Relaxed structures: Rb2SnAs2

In Rb2SnAs2, one As atom in 12 was replaced by P, Ge or Te. All runs used one cell of 30 atoms, in which the atoms and the lattice relaxed.

Rb2SnAs2 (Ibam), relaxed in HSE06:
{"group": "Ibam", "cell": {"a": 7.539, "b": 14.098, "c": 6.982}, "sites": [["As", "8j", 0.1793, 0.3977, 0.5], ["Rb", "8j", 0.1598, 0.1448, 0.5], ["Sn", "4b", 0, 0.5, 0.25]]}

P substituting for As in Rb2SnAs2 (Ibam), 1 in 12, relaxed in HSE06:
30
Lattice="3.7522 7.0269 3.4819 3.7776 -7.0404 3.4818 7.5285 -0.0136 -13.9259" pbc="T T T"
Sn 7.53 -0.014 -12.161
P 8.84 1.344 -10.457
Rb 10.096 -2.047 -10.445
Sn 7.549 -0.001 -8.73
Rb 8.745 -5.002 -6.965
As 8.908 -1.432 -6.977
As 6.208 1.455 -6.987
Rb 10.106 2.024 -6.972
As 9.914 5.572 -6.953
Rb 12.531 -2.147 -6.946
As 13.715 1.42 -6.944
Sn 7.542 0.003 -5.236
Rb 6.346 -4.999 -3.485
Rb 10.093 -2.031 -3.481
As 6.18 -1.44 -3.499
As 8.878 1.445 -3.479
Rb 4.966 2.035 -3.484
Rb 8.728 4.999 -3.496
Sn 7.523 -0.004 -1.743
As 5.13 -5.603 0.009
Rb 4.962 -2.053 -0.001
As 1.343 -1.452 0.015
As 8.878 -1.447 -0.001
As 6.166 1.429 0.005
Rb 2.549 2.033 0.019
Rb 6.315 4.988 0.001
Sn 7.525 -0.009 1.746
As 6.171 -1.451 3.491
Rb 4.912 1.995 3.488
Sn 7.526 -0.014 5.236

P substituting for As in Rb2SnAs2 (Ibam), 1 in 12, relaxed in PBEsol:
30
Lattice="3.6898 6.9574 3.4536 3.7147 -6.9709 3.4541 7.4038 -0.0127 -13.8145" pbc="T T T"
Sn 7.404 -0.014 -12.066
Rb 9.919 -2.021 -10.363
P 8.717 1.363 -10.374
Sn 7.424 0 -8.659
Rb 8.611 -4.958 -6.91
Rb 12.331 -2.121 -6.891
As 8.784 -1.449 -6.92
As 13.465 1.438 -6.889
As 6.084 1.474 -6.93
Rb 9.929 1.998 -6.919
As 9.729 5.485 -6.897
Sn 7.417 0.003 -5.193
Rb 6.232 -4.956 -3.456
Rb 9.916 -2.005 -3.453
As 6.055 -1.459 -3.47
As 8.753 1.464 -3.451
Rb 4.892 2.01 -3.455
Rb 8.592 4.956 -3.469
Sn 7.399 -0.004 -1.729
As 5.065 -5.513 0.01
Rb 4.888 -2.025 -0.001
As 1.343 -1.471 0.013
As 8.752 -1.465 -0.001
As 6.043 1.45 0.005
Rb 2.498 2.006 0.021
Rb 6.201 4.946 0
Sn 7.4 -0.008 1.732
As 6.047 -1.47 3.461
Rb 4.837 1.969 3.46
Sn 7.399 -0.015 5.193

P substituting for As in Rb2SnAs2 (Ibam), 1 in 12, relaxed in r2SCAN:
30
Lattice="3.7335 7.0411 3.47 3.7586 -7.0546 3.4703 7.4914 -0.0131 -13.88" pbc="T T T"
Sn 7.492 -0.015 -12.122
Rb 10.04 -2.057 -10.413
P 8.805 1.358 -10.422
Sn 7.51 -0.001 -8.701
As 8.874 -1.444 -6.953
As 6.167 1.467 -6.963
Rb 10.049 2.032 -6.956
Rb 8.708 -5.007 -6.943
Rb 12.469 -2.149 -6.924
As 13.636 1.43 -6.922
As 9.855 5.573 -6.931
Sn 7.505 0.004 -5.218
Rb 6.309 -5.005 -3.472
Rb 10.037 -2.04 -3.469
As 6.139 -1.452 -3.487
As 8.846 1.457 -3.468
Rb 4.947 2.044 -3.473
Rb 8.69 5.005 -3.483
Sn 7.487 -0.004 -1.737
As 5.113 -5.604 0.01
Rb 4.944 -2.061 -0.002
As 1.349 -1.464 0.014
As 8.844 -1.459 -0.001
As 6.127 1.442 0.005
Rb 2.532 2.04 0.022
Rb 6.278 4.994 0.001
Sn 7.488 -0.009 1.74
As 6.13 -1.464 3.478
Rb 4.894 2.004 3.477
Sn 7.488 -0.015 5.218

Ge substituting for As in Rb2SnAs2 (Ibam), 1 in 12, spin-polarized, relaxed in HSE06:
30
Lattice="3.8159 7.1012 3.5004 3.7317 -7.0538 3.4949 7.5429 0.0391 -13.9855" pbc="T T T"
Sn 7.582 0.058 -12.231
Rb 10.079 -2.086 -10.474
Ge 8.987 1.535 -10.466
Sn 7.566 0.014 -8.742
Rb 8.634 -5.053 -6.969
Rb 12.54 -1.879 -6.962
As 8.873 -1.465 -6.975
As 6.166 1.429 -6.991
As 13.718 1.515 -6.982
As 10.021 5.678 -7.007
Rb 10.087 2.094 -6.948
Sn 7.531 0.003 -5.243
Rb 6.276 -5 -3.482
Rb 10.089 -2.046 -3.498
As 6.189 -1.421 -3.476
As 8.879 1.472 -3.511
Rb 4.993 2.084 -3.513
Rb 8.793 5.069 -3.52
Sn 7.545 0.038 -1.747
Rb 2.587 2.09 -0.05
As 5.065 -5.586 -0.013
Rb 4.982 -1.988 -0.004
As 1.385 -1.398 -0.025
As 8.891 -1.395 0.012
As 6.204 1.503 -0.012
Rb 6.38 5.081 -0.009
Sn 7.532 0.056 1.747
As 6.164 -1.363 3.5
Rb 5.079 2.19 3.494
Sn 7.545 0.067 5.242

Ge substituting for As in Rb2SnAs2 (Ibam), 1 in 12, spin-polarized, relaxed in PBEsol:
30
Lattice="3.7523 7.026 3.4703 3.6731 -6.9799 3.4626 7.421 0.0346 -13.8612" pbc="T T T"
Sn 7.461 0.054 -12.11
Rb 9.913 -2.057 -10.379
Ge 8.864 1.541 -10.374
Sn 7.444 0.015 -8.676
Rb 8.514 -5.001 -6.912
Rb 12.345 -1.87 -6.898
As 8.751 -1.481 -6.916
As 6.038 1.442 -6.933
As 13.469 1.521 -6.918
Rb 9.915 2.063 -6.889
As 9.821 5.58 -6.943
Sn 7.408 0.003 -5.2
Rb 6.169 -4.954 -3.458
Rb 9.92 -2.021 -3.469
As 8.755 1.49 -3.481
Rb 4.918 2.054 -3.482
Rb 8.66 5.018 -3.493
As 6.066 -1.44 -3.447
Sn 7.423 0.036 -1.732
As 5.011 -5.495 -0.012
Rb 4.911 -1.965 -0.001
As 1.386 -1.414 -0.021
As 8.769 -1.416 0.013
As 6.083 1.519 -0.012
Rb 2.534 2.063 -0.043
Rb 6.269 5.032 -0.006
Sn 7.412 0.055 1.733
As 6.042 -1.382 3.472
Rb 4.999 2.155 3.466
Sn 7.425 0.066 5.199

Ge substituting for As in Rb2SnAs2 (Ibam), 1 in 12, spin-polarized, relaxed in r2SCAN:
30
Lattice="3.795 7.1089 3.4874 3.7154 -7.0636 3.4819 7.5072 0.0369 -13.9351" pbc="T T T"
Sn 7.544 0.055 -12.183
Rb 10.029 -2.082 -10.443
Ge 8.953 1.538 -10.43
Sn 7.53 0.013 -8.714
As 8.842 -1.475 -6.951
As 6.125 1.44 -6.967
As 13.641 1.524 -6.957
As 9.953 5.67 -6.981
Rb 8.612 -5.05 -6.946
Rb 12.485 -1.901 -6.942
Rb 10.036 2.097 -6.915
Sn 7.495 0.003 -5.225
Rb 6.245 -5.004 -3.478
Rb 10.04 -2.051 -3.481
As 6.146 -1.434 -3.466
As 8.847 1.481 -3.496
Rb 4.971 2.087 -3.502
Rb 8.754 5.068 -3.503
Sn 7.506 0.035 -1.741
Rb 2.566 2.097 -0.055
As 5.056 -5.585 -0.013
Rb 4.963 -1.999 -0.003
As 1.386 -1.412 -0.023
As 8.857 -1.41 0.012
As 6.161 1.511 -0.012
Rb 6.34 5.079 -0.008
Sn 7.496 0.055 1.74
As 6.123 -1.376 3.488
Rb 5.053 2.189 3.482
Sn 7.508 0.066 5.224

Te substituting for As in Rb2SnAs2 (Ibam), 1 in 12, spin-polarized, relaxed in HSE06:
30
Lattice="3.8125 7.1009 3.4692 3.728 -7.089 3.5366 7.6525 0.1117 -14.1316" pbc="T T T"
Sn 7.615 0.072 -12.463
Te 9.221 1.782 -10.802
Rb 10.156 -1.944 -10.621
Sn 7.565 -0.071 -8.727
Rb 12.485 -1.774 -7.213
As 10.143 5.694 -7.23
As 13.803 1.578 -7.141
Rb 10.107 2.109 -7.123
Rb 8.785 -5.081 -7.007
As 8.876 -1.565 -6.96
As 6.163 1.394 -6.989
Sn 7.587 -0.008 -5.268
As 8.993 1.426 -3.56
Rb 6.343 -4.993 -3.493
Rb 10.177 -2.08 -3.545
As 6.223 -1.406 -3.491
Rb 5.037 2.088 -3.543
Rb 8.786 4.999 -3.413
Sn 7.62 0.039 -1.782
Rb 2.636 2.146 -0.15
As 1.417 -1.343 -0.065
As 6.288 1.538 -0.069
As 5.091 -5.563 0.01
Rb 5.031 -1.953 -0.019
As 8.924 -1.402 0.002
Rb 6.383 5.122 -0.037
Sn 7.576 0.083 1.717
Rb 5.129 2.23 3.422
As 6.191 -1.342 3.456
Sn 7.543 0.081 5.213

Te substituting for As in Rb2SnAs2 (Ibam), 1 in 12, spin-polarized, relaxed in PBEsol:
30
Lattice="3.765 7.0338 3.4694 3.6812 -7.0047 3.5014 7.4674 0.0771 -13.9647" pbc="T T T"
Sn 7.427 0.018 -12.308
Rb 9.938 -1.932 -10.515
Te 8.983 1.737 -10.455
Sn 7.366 -0.067 -8.643
Rb 12.278 -1.761 -7.131
As 9.887 5.576 -7.055
Rb 8.635 -4.998 -6.955
As 13.551 1.596 -7.021
As 8.76 -1.506 -6.937
As 6.046 1.44 -6.92
Rb 9.944 2.084 -6.926
Sn 7.454 0.003 -5.206
Rb 6.213 -4.969 -3.459
Rb 10.006 -2.033 -3.478
As 6.103 -1.44 -3.461
As 8.855 1.448 -3.501
Rb 4.939 2.042 -3.476
Rb 8.635 4.959 -3.355
Sn 7.482 0.027 -1.746
As 1.418 -1.39 -0.077
Rb 2.548 2.099 -0.061
As 5.045 -5.493 -0.017
Rb 4.957 -1.959 -0.015
As 8.792 -1.436 0.019
As 6.135 1.526 -0.04
Rb 6.272 5.045 -0.013
Sn 7.449 0.065 1.726
As 6.072 -1.362 3.475
Rb 5.056 2.184 3.452
Sn 7.46 0.09 5.192

Te substituting for As in Rb2SnAs2 (Ibam), 1 in 12, spin-polarized, relaxed in r2SCAN:
30
Lattice="3.7955 7.1149 3.4684 3.7104 -7.0956 3.5218 7.5935 0.0989 -14.0745" pbc="T T T"
Sn 7.55 0.054 -12.411
Te 9.153 1.786 -10.712
Rb 10.087 -1.947 -10.573
Sn 7.502 -0.082 -8.692
Rb 12.418 -1.779 -7.188
As 10.053 5.678 -7.18
As 13.715 1.594 -7.103
Rb 10.042 2.11 -7.056
Rb 8.751 -5.079 -6.981
As 6.114 1.405 -6.96
As 8.834 -1.572 -6.938
Sn 7.54 -0.012 -5.245
Rb 6.298 -5.003 -3.489
Rb 10.119 -2.086 -3.515
As 6.176 -1.424 -3.474
As 8.95 1.436 -3.543
Rb 5.009 2.089 -3.525
Rb 8.738 5.001 -3.395
Sn 7.573 0.037 -1.771
As 1.417 -1.358 -0.066
As 6.234 1.545 -0.062
Rb 2.607 2.151 -0.149
As 5.08 -5.567 -0.002
Rb 5.006 -1.967 -0.018
As 8.881 -1.417 0.008
Rb 6.343 5.119 -0.032
Sn 7.532 0.082 1.716
Rb 5.111 2.241 3.432
As 6.147 -1.35 3.457
Sn 7.511 0.089 5.201
